Relaxed structures: WNb2VO8

In WNb2VO8, every Nb atom was replaced by Ti or Mo. Each began in the structure of WNb2VO8, and the atoms and the lattice relaxed within its symmetry.

WTi2VO8 (Pmmm), held on the lattice of WNb2VO8, spin-polarized, relaxed in PBE (VASP):
{"group": "Pmmm", "cell": {"a": 2.905, "b": 6.862, "c": 6.913}, "sites": [["O", "2m", 0, 0.2993, 0], ["O", "2n", 0, 0.1955, 0.5], ["O", "2s", 0.5, 0, 0.1907], ["O", "2t", 0.5, 0.5, 0.2895], ["Ti", "1a", 0, 0, 0], ["Ti", "1g", 0, 0.5, 0.5], ["V", "1d", 0.5, 0, 0.5], ["W", "1f", 0.5, 0.5, 0]]}
